Relaxed structures: InAl3As4

A uniaxial stress strained InAl3As4 along [001]. Positive strain is tensile. The atoms and the rest of the lattice relaxed, so that the only stress is the imposed one.

InAl3As4 (P-43m), relaxed in r2SCAN (VASP):
{"group": "P-43m", "cell": {"a": 5.779}, "sites": [["Al", "3d", 0, 0, 0.5], ["As", "4e", 0.2394, 0.2394, 0.7606], ["In", "1b", 0.5, 0.5, 0.5]]}

InAl3As4 (P-43m), -1.6% uniaxial strain along [001], relaxed in r2SCAN (VASP):
{"group": "P-42m", "cell": {"a": 5.81, "c": 5.686}, "sites": [["Al", "1c", 0, 0, 0.5], ["Al", "2e", 0, 0.5, 0], ["As", "4n", 0.2395, 0.2395, 0.7609], ["In", "1b", 0.5, 0.5, 0.5]]}

InAl3As4 (P-43m), -1.6% uniaxial strain along [001], relaxed in PBEsol (VASP):
{"group": "P-42m", "cell": {"a": 5.81, "c": 5.685}, "sites": [["Al", "1c", 0, 0, 0.5], ["Al", "2e", 0, 0.5, 0], ["As", "4n", 0.2399, 0.2399, 0.7605], ["In", "1b", 0.5, 0.5, 0.5]]}

InAl3As4 (P-43m), -0.8% uniaxial strain along [001], relaxed in r2SCAN (VASP):
{"group": "P-42m", "cell": {"a": 5.794, "c": 5.732}, "sites": [["Al", "1c", 0, 0, 0.5], ["Al", "2e", 0, 0.5, 0], ["As", "4n", 0.2394, 0.2394, 0.7607], ["In", "1b", 0.5, 0.5, 0.5]]}

InAl3As4 (P-43m), -0.8% uniaxial strain along [001], relaxed in PBEsol (VASP):
{"group": "P-42m", "cell": {"a": 5.793, "c": 5.731}, "sites": [["Al", "1c", 0, 0, 0.5], ["Al", "2e", 0, 0.5, 0], ["As", "4n", 0.2398, 0.2398, 0.7604], ["In", "1b", 0.5, 0.5, 0.5]]}

InAl3As4 (P-43m), +0.8% uniaxial strain along [001], relaxed in r2SCAN (VASP):
{"group": "P-42m", "cell": {"a": 5.764, "c": 5.825}, "sites": [["Al", "1c", 0, 0, 0.5], ["Al", "2e", 0, 0.5, 0], ["As", "4n", 0.2394, 0.2394, 0.7605], ["In", "1b", 0.5, 0.5, 0.5]]}

InAl3As4 (P-43m), +0.8% uniaxial strain along [001], relaxed in PBEsol (VASP):
{"group": "P-42m", "cell": {"a": 5.762, "c": 5.824}, "sites": [["Al", "1c", 0, 0, 0.5], ["Al", "2e", 0, 0.5, 0], ["As", "4n", 0.2397, 0.2397, 0.7601], ["In", "1b", 0.5, 0.5, 0.5]]}

InAl3As4 (P-43m), +1.6% uniaxial strain along [001], relaxed in r2SCAN (VASP):
{"group": "P-42m", "cell": {"a": 5.749, "c": 5.871}, "sites": [["Al", "1c", 0, 0, 0.5], ["Al", "2e", 0, 0.5, 0], ["As", "4n", 0.2393, 0.2393, 0.7604], ["In", "1b", 0.5, 0.5, 0.5]]}

InAl3As4 (P-43m), +1.6% uniaxial strain along [001], relaxed in PBEsol (VASP):
{"group": "P-42m", "cell": {"a": 5.747, "c": 5.87}, "sites": [["Al", "1c", 0, 0, 0.5], ["Al", "2e", 0, 0.5, 0], ["As", "4n", 0.2397, 0.2397, 0.76], ["In", "1b", 0.5, 0.5, 0.5]]}

InAl3As4 (P-43m), +1.6% uniaxial strain along [001], other dimensions held, relaxed in r2SCAN (VASP):
{"group": "P-42m", "cell": {"a": 5.779, "c": 5.871}, "sites": [["Al", "1c", 0, 0, 0.5], ["Al", "2e", 0, 0.5, 0], ["As", "4n", 0.2394, 0.2394, 0.7603], ["In", "1b", 0.5, 0.5, 0.5]]}

InAl3As4 (P-43m), +1.6% uniaxial strain along [001], other dimensions held, relaxed in PBEsol (VASP):
{"group": "P-42m", "cell": {"a": 5.777, "c": 5.87}, "sites": [["Al", "1c", 0, 0, 0.5], ["Al", "2e", 0, 0.5, 0], ["As", "4n", 0.2398, 0.2398, 0.76], ["In", "1b", 0.5, 0.5, 0.5]]}
